Relaxed structures: SrSnO3

In SrSnO3, one Sr atom in 8 was replaced by Mg, Ag or In. All runs used one cell of 40 atoms, in which the atoms and the lattice relaxed.

SrSnO3 (Pnma), relaxed in r2SCAN+D3(BJ)-ATM:
{"group": "Pnma", "cell": {"a": 5.717, "b": 8.07, "c": 5.71}, "sites": [["O", "4c", 0.0134, 0.75, 0.0676], ["O", "8d", 0.2175, 0.5356, 0.7171], ["Sn", "4a", 0, 0, 0], ["Sr", "4c", 0.0268, 0.25, 0.4944]]}

Mg substituting for Sr in SrSnO3 (Pnma), 1 in 8, relaxed in r2SCAN:
40
Lattice="-5.6782 0 5.6643 5.6907 0 5.6769 -0.0063 8.0792 -5.6706" pbc="T T T"
O -1.214 7.683 -4.039
Sr 0.215 6.059 -2.803
O 0.081 6.059 -0.341
Sn 0.018 4.056 0.04
Sr -2.682 6.059 -0.022
Sn 0.018 8.063 0.04
Sr 2.948 6.059 0.057
O -0.064 2.024 0.378
O 1.724 4.121 1.117
O 1.724 7.997 1.117
O -4.033 4.32 1.183
O -4.033 7.798 1.183
O 4.476 4.435 1.637
O -1.042 4.516 1.789
O -1.042 7.603 1.789
O -2.664 2.041 2.459
O 3.02 1.999 2.465
Sn -2.8 4.06 2.842
Sn 2.804 4.051 2.82
Sn -2.8 8.059 2.842
Sn 2.804 8.068 2.82
Sr -0.147 1.987 2.869
Mg 0.039 6.059 2.891
O 2.305 6.059 3.088
O -2.964 6.059 3.237
O 1.213 0.285 4.031
O -4.472 3.755 4.024
O 1.248 3.627 4.078
O -1.646 0.097 4.483
O 4.04 0.29 4.495
O -1.644 3.749 4.489
O 4.038 3.942 4.489
O -0.064 6.059 5.006
Sr -3.002 2.009 5.612
Sr 2.682 2.031 5.618
Sn -0.007 4.059 5.644
Sn -0.007 8.06 5.644
O -0.058 2.015 6.048
Sr -0.141 2.053 8.539
O 1.254 0.413 9.749

Mg substituting for Sr in SrSnO3 (Pnma), 1 in 8, relaxed in PBEsol:
40
Lattice="-5.6939 0 5.657 5.697 0 5.6602 -0.0016 8.0677 -5.6586" pbc="T T T"
O -1.199 7.661 -4.012
Sr 0.259 6.051 -2.827
O -0.015 6.051 -0.403
Sn 0.015 4.052 0.04
Sr -2.644 6.051 -0.02
Sn 0.015 8.05 0.04
Sr 3.006 6.051 0.056
O 0.004 2.02 0.425
O 1.746 4.186 1.089
O 1.746 7.915 1.089
O -4.025 4.361 1.167
O -4.025 7.741 1.167
O 4.498 4.441 1.648
O -1.032 4.517 1.8
O -1.032 7.584 1.8
O -2.678 2.036 2.408
O 3.018 1.998 2.41
Sn 2.804 4.046 2.814
Sn -2.805 4.052 2.835
Sn -2.805 8.05 2.835
Sn 2.804 8.055 2.814
Sr -0.19 1.975 2.884
Mg 0.054 6.051 2.884
O 2.31 6.051 3.146
O -2.965 6.051 3.27
O 1.199 0.294 4.004
O 1.228 3.6 4.049
O -4.497 3.74 4.003
O -1.673 0.171 4.497
O 4.041 0.342 4.49
O -1.654 3.692 4.489
O 4.023 3.862 4.498
O -0.114 6.051 4.979
Sr -3.057 2.012 5.599
Sr 2.638 2.022 5.601
Sn -0.007 4.051 5.635
Sn -0.007 8.05 5.635
O 0.006 2.014 6.083
Sr -0.189 2.058 8.542
O 1.23 0.434 9.708

Mg substituting for Sr in SrSnO3 (Pnma), 1 in 8, relaxed in r2SCAN+D3(BJ)-ATM:
40
Lattice="-5.6638 0 5.6512 5.6787 0 5.6662 -0.0074 8.0624 -5.6587" pbc="T T T"
O -1.211 7.665 -4.03
Sr 0.214 6.047 -2.795
O 0.083 6.047 -0.34
Sn 0.017 4.047 0.041
Sr -2.676 6.047 -0.023
Sn 0.017 8.047 0.041
Sr 2.941 6.047 0.057
O -0.067 2.02 0.378
O 1.722 4.112 1.114
O 1.722 7.981 1.114
O -4.022 4.312 1.179
O -4.022 7.782 1.179
O 4.467 4.429 1.637
O -1.036 4.508 1.788
O -1.036 7.585 1.788
O -2.658 2.036 2.452
O 3.014 1.995 2.459
Sn 2.798 4.043 2.815
Sn -2.792 4.052 2.835
Sn -2.792 8.042 2.835
Sn 2.798 8.051 2.815
Sr -0.146 1.983 2.863
Mg 0.042 6.047 2.884
O 2.296 6.047 3.082
O -2.956 6.047 3.23
O 1.209 0.286 4.021
O -4.462 3.746 4.014
O 1.245 3.618 4.069
O -1.642 0.096 4.474
O 4.03 0.29 4.488
O -1.641 3.741 4.48
O 4.029 3.935 4.481
O -0.062 6.047 4.993
Sr -2.994 2.003 5.6
Sr 2.677 2.028 5.607
Sn -0.006 4.052 5.633
Sn -0.006 8.042 5.633
O -0.06 2.011 6.037
Sr -0.139 2.048 8.521
O 1.252 0.413 9.728

Ag substituting for Sr in SrSnO3 (Pnma), 1 in 8, spin-polarized, relaxed in r2SCAN:
40
Lattice="-5.7408 0 5.7252 5.7028 0 5.687 0.019 8.0597 -5.7061" pbc="T T T"
O -1.198 7.789 -4.072
Sr 0.136 6.045 -2.885
Sn 2.858 8.036 -2.833
O -0.036 6.045 -0.421
Sn 0.027 4.056 0.004
Sr -2.729 6.045 -0.024
Sn 0.027 8.034 0.004
Sr 3.031 6.045 0.058
O 0.019 2.034 0.39
O 1.701 4.21 1.148
O 1.701 7.88 1.148
O -4.059 4.288 1.216
O -4.059 7.801 1.216
O 4.504 4.301 1.615
O -1.17 4.462 1.707
O -1.17 7.628 1.707
O -2.732 2.041 2.483
O 2.99 1.989 2.464
Sn 2.832 4.038 2.834
Ag -0.079 6.045 2.836
Sn 2.832 8.052 2.834
Sr -0.184 2.01 2.889
Sn -2.883 4.053 2.892
O 2.814 6.045 3.172
O -3.069 6.045 3.294
O 1.201 0.312 4.062
O -4.521 3.718 4.081
O 1.231 3.707 4.079
O -1.661 0.238 4.523
O 4.064 0.284 4.481
O -1.658 3.746 4.5
O 4.06 3.792 4.504
O -0.067 6.045 5.279
Sr -3.044 2.023 5.686
Sr 2.677 2.007 5.667
Sn -0.018 4.031 5.69
Sn -0.018 8.058 5.69
O 0 1.996 6.096
Sr -0.203 2.02 8.595
O 1.212 0.322 9.785

Ag substituting for Sr in SrSnO3 (Pnma), 1 in 8, spin-polarized, relaxed in PBEsol:
40
Lattice="-5.749 0 5.714 5.708 0 5.6729 0.0205 8.0493 -5.6935" pbc="T T T"
O -1.183 7.746 -4.045
Sr 0.175 6.037 -2.887
Sn 2.865 8.027 -2.828
O -0.084 6.037 -0.458
Sn 0.029 4.052 0.008
Sr -2.69 6.037 -0.012
Sn 0.029 8.022 0.008
Sr 3.074 6.037 0.064
O 0.055 2.03 0.432
O 1.735 4.229 1.109
O 1.735 7.845 1.109
O -4.048 4.323 1.197
O -4.048 7.751 1.197
O 4.525 4.328 1.628
O -1.154 4.475 1.721
O -1.154 7.599 1.721
O -2.724 2.038 2.439
O 3.005 1.986 2.418
Sn 2.827 4.036 2.826
Ag -0.073 6.037 2.846
Sn 2.827 8.038 2.826
Sr -0.222 1.998 2.897
Sn -2.884 4.047 2.886
O 2.773 6.037 3.209
O -3.081 6.037 3.328
O 1.185 0.328 4.033
O -4.544 3.697 4.054
O 1.216 3.661 4.054
O -1.68 0.272 4.529
O 4.057 0.325 4.485
O -1.671 3.7 4.505
O 4.049 3.753 4.508
O -0.095 6.037 5.217
Sr 2.645 2.005 5.646
Sr -3.083 2.02 5.666
Sn -0.018 4.025 5.678
O 0.034 1.995 6.125
Sr -0.242 2.027 8.59
O 1.196 0.363 9.748
Sn -0.038 0 11.372

Ag substituting for Sr in SrSnO3 (Pnma), 1 in 8, spin-polarized, relaxed in r2SCAN+D3(BJ)-ATM:
40
Lattice="-5.7259 0 5.712 5.6894 0 5.6752 0.0182 8.0446 -5.6936" pbc="T T T"
O -1.194 7.772 -4.061
Sr 0.137 6.033 -2.879
Sn 2.852 8.021 -2.827
O -0.036 6.033 -0.422
Sn 0.026 4.048 0.005
Sr -2.722 6.033 -0.025
Sn 0.026 8.019 0.005
Sr 3.024 6.033 0.058
O 0.017 2.029 0.39
O 1.698 4.202 1.144
O 1.698 7.865 1.144
O -4.046 4.28 1.211
O -4.046 7.787 1.211
O 4.495 4.294 1.615
O -1.162 4.456 1.707
O -1.162 7.611 1.707
O -2.725 2.037 2.476
O 2.982 1.985 2.458
Sn 2.826 4.03 2.828
Ag -0.065 6.033 2.83
Sn 2.826 8.037 2.828
Sr -0.184 2.007 2.882
Sn -2.874 4.046 2.885
O 2.8 6.033 3.166
O -3.061 6.033 3.288
O 1.197 0.313 4.052
O -4.511 3.71 4.07
O 1.224 3.702 4.067
O -1.66 0.237 4.515
O 4.052 0.285 4.474
O -1.655 3.738 4.492
O 4.048 3.785 4.497
O -0.065 6.033 5.268
Sr -3.038 2.02 5.672
Sr 2.67 2.003 5.654
Sn -0.017 4.024 5.678
Sn -0.017 8.043 5.678
O -0.001 1.993 6.084
Sr -0.202 2.016 8.576
O 1.206 0.32 9.761

In substituting for Sr in SrSnO3 (Pnma), 1 in 8, relaxed in r2SCAN:
40
Lattice="-5.7306 0 5.7072 5.7235 0 5.7001 0.0035 8.1287 -5.7037" pbc="T T T"
O -1.218 7.736 -4.059
Sr 0.232 6.097 -2.846
O 0.027 6.097 -0.375
Sn 0.024 4.081 0.013
Sr -2.698 6.097 -0.017
Sn 0.024 8.112 0.013
Sr 2.997 6.097 0.062
O -0.031 2.047 0.395
O 1.719 4.193 1.132
O 1.719 8 1.132
O -4.06 4.357 1.198
O -4.06 7.836 1.198
O 4.506 4.457 1.641
O -1.061 4.538 1.793
O -1.061 7.655 1.793
O 3.037 2.004 2.458
O -2.69 2.061 2.461
Sn 2.833 4.047 2.83
Sr -0.167 2.015 2.891
Sn -2.846 4.083 2.875
In 0.103 6.097 2.888
Sn -2.846 8.11 2.875
O 2.354 6.097 3.116
O -2.989 6.097 3.276
O 1.208 0.302 4.046
O -4.519 3.762 4.049
O 1.234 3.681 4.084
O -1.677 0.135 4.524
O 4.063 0.301 4.514
O -1.664 3.763 4.518
O 4.05 3.929 4.52
O -0.071 6.097 5.073
Sr 2.68 2.042 5.65
Sn 5.71 0.011 5.691
Sr -3.047 2.022 5.654
Sn -0.017 4.054 5.695
O -0.035 2.017 6.099
Sn 2.83 0.017 8.533
Sr -0.171 2.049 8.595
O 1.231 0.384 9.788

In substituting for Sr in SrSnO3 (Pnma), 1 in 8, relaxed in PBEsol:
40
Lattice="-5.7591 0 5.6792 5.7741 0 5.6944 -0.0075 8.0781 -5.6868" pbc="T T T"
O -1.247 7.665 -4.081
Sr 0.245 6.059 -2.883
O -0.14 6.059 -0.476
Sn 0.003 4.06 0.012
Sr -2.677 6.059 0.035
Sr 3.099 6.059 0.035
Sn 0.003 8.057 0.012
O 0.081 2.041 0.458
O -4.101 4.369 1.186
O -4.101 7.748 1.186
O 1.599 4.461 1.27
O 1.599 7.656 1.27
O 4.527 4.452 1.613
O -1.094 4.535 1.779
O -1.094 7.582 1.779
O -2.709 2.034 2.369
O 3.058 2.005 2.377
In 0.301 6.059 2.7
Sn 2.88 4.03 2.847
Sr -0.193 1.987 2.901
Sn -2.856 4.059 2.858
Sn -2.856 8.058 2.858
O -3.065 6.059 3.298
O 2.505 6.059 3.291
O 1.246 0.326 4.069
O 1.264 3.597 4.065
O -4.521 3.713 4.061
O -1.673 0.266 4.514
O 4.094 0.363 4.516
O -1.673 3.676 4.509
O 4.094 3.773 4.521
O -0.072 6.059 4.924
Sr -3.107 2.006 5.617
Sr 2.659 2.033 5.624
Sn 0.008 4.037 5.645
O 0.089 1.998 6.145
Sn 2.888 0.009 8.533
Sr -0.186 2.052 8.588
O 1.272 0.442 9.751
Sn 0.015 0.002 11.332

In substituting for Sr in SrSnO3 (Pnma), 1 in 8, relaxed in r2SCAN+D3(BJ)-ATM:
40
Lattice="-5.7169 0 5.6938 5.7122 0 5.6892 0.0023 8.1107 -5.6915" pbc="T T T"
O -1.215 7.718 -4.049
Sr 0.231 6.083 -2.841
O 0.023 6.083 -0.377
Sn 0.022 4.072 0.013
Sr -2.691 6.083 -0.017
Sn 0.022 8.094 0.013
Sr 2.992 6.083 0.061
O -0.03 2.042 0.396
O 1.715 4.189 1.13
O 1.715 7.977 1.13
O -4.05 4.348 1.193
O -4.05 7.818 1.193
O 4.498 4.448 1.64
O -1.059 4.527 1.788
O -1.059 7.639 1.788
O 3.03 2 2.45
O -2.685 2.055 2.453
Sn 2.829 4.039 2.825
Sr -0.167 2.011 2.886
Sn -2.839 4.074 2.868
In 0.108 6.083 2.88
Sn -2.839 8.092 2.868
O 2.358 6.083 3.115
O -2.982 6.083 3.268
O 1.205 0.302 4.037
O -4.509 3.753 4.039
O 1.231 3.673 4.074
O -1.673 0.14 4.514
O 4.054 0.301 4.507
O -1.66 3.754 4.509
O 4.041 3.916 4.512
O -0.069 6.083 5.064
Sr -3.041 2.018 5.641
Sr 2.674 2.037 5.639
Sn 5.699 0.01 5.681
Sn -0.016 4.046 5.683
O -0.032 2.014 6.088
Sn 2.827 0.016 8.516
Sr -0.169 2.045 8.577
O 1.228 0.382 9.766
